Na2AgCuO4 (Amm2)

The starting structure is that of KCuO2 (Cmcm), with half of the Cu replaced by Ag and K replaced by Na in one ordered arrangement.

PBE: plane-wave DFT (VASP), gave the structure
mBJ: DFT with a model potential (VASP), at the PBE geometry
SevenNet-0: machine-learned potential, relaxed for itself
PBE+D3(BJ): plane-wave DFT (Quantum ESPRESSO), at the PBE geometry

Computing times, on virtual CPUs of a shared server
Method | k-points | One run
PBE (VASP) | 5×7×7 | not given
PBE+D3(BJ) (Quantum ESPRESSO) | 5×7×7 | 4.1 min on 2 CPUs
mBJ (VASP) | 5×7×7 | not given
SevenNet-0 | n/a | under 1 s on 1 CPU
One run is the wall time to compute the 8-atom cell from scratch, at fixed geometry with those k-points, plus any analysis of its bands, orbitals and charges, which differs between methods.

Property | Method and value
Band gap (eV) | PBE gives 0.30, mBJ gives 1.92, PBE+D3(BJ) gives 0.41
Formation energy (eV/atom) | PBE gives −0.832, SevenNet-0 gives −0.841
Volume per atom (Å³) | PBE gives 14.74, SevenNet-0 gives 14.95
Bulk modulus (GPa) | SevenNet-0 gives 40
Harmonic-mean electron mass (m_e) | PBE gives 0.960
Harmonic-mean hole mass (m_e) | PBE gives 2.19

In PBE the gap is indirect; the valence edge is mainly O p; the conduction edge is mainly Cu d and O p.

At 0 K, SevenNet-0 finds no imaginary vibration in a supercell of 64 atoms.

The crystal is orthorhombic (Amm2). Its primitive cell in fractional coordinates:
a, b, c = 5.664, 5.876, 5.876 Å; α, β, γ = 37.08°, 90°, 90°
O 0.2261 0.8821 0.8821
O 0.2399 0.117 0.117
O 0.7739 0.8821 0.8821
O 0.7601 0.117 0.117
Na 0 0.2893 0.2893
Na 0.5 0.7132 0.7132
Cu 0 0.003 0.003
Ag 0.5 0.996 0.996

Na has 6 O at 2.35 to 2.61 Å; Cu has 4 O at 1.86 Å; Ag has 4 O at 2.00 Å.